Ta5Nb2Ru7 (P4/mmm)

The starting structure is that of TaRu (P4/mmm), with 2/7 of the Ta replaced by Nb in one ordered arrangement.

PBEsol: plane-wave DFT (VASP), gave the structure
MACE-MPA-0: machine-learned potential, relaxed for itself

Computing times, on virtual CPUs of a shared server
Method | k-points | One run
PBEsol (VASP) | 10×10×1 | 4.1 min on 2 CPUs
MACE-MPA-0 | n/a | under 1 s on 1 CPU
One run is the wall time to compute the 14-atom cell from scratch, at fixed geometry with those k-points, plus any analysis of its bands, orbitals and charges, which differs between methods.

The density of states is a broadened average over interpolated bands, and can be 20% or more from the value at the Fermi level itself.

The crystal is tetragonal (P4/mmm). Its primitive cell in fractional coordinates:
a, b, c = 3.022, 3.022, 23.853 Å; α, β, γ = 90°, 90°, 90°
Nb 0.5 0.5 0.7141
Nb 0.5 0.5 0.2859
Ru 0 0 0.6363
Ru 0 0 0.7917
Ru 0 0 0.9263
Ru 0 0 0.0737
Ru 0 0 0.2083
Ru 0 0 0.3637
Ru 0 0 0.5
Ta 0.5 0.5 0.8575
Ta 0.5 0.5 0
Ta 0.5 0.5 0.1425
Ta 0.5 0.5 0.429
Ta 0.5 0.5 0.571

At 0 K, MACE-MPA-0 finds a vibration that is very soft or unstable.

Formation energy (eV/atom): PBEsol gives −0.274, MACE-MPA-0 gives −0.292
Volume per atom (Å³): PBEsol gives 15.56, MACE-MPA-0 gives 16.17
Bulk modulus (GPa): MACE-MPA-0 gives 206
Density of states within 0.4 eV of E_F (states/eV per atom): PBEsol gives 0.83

It has no band gap in PBEsol, and the states at the Fermi level are mainly Ru d and Ta d.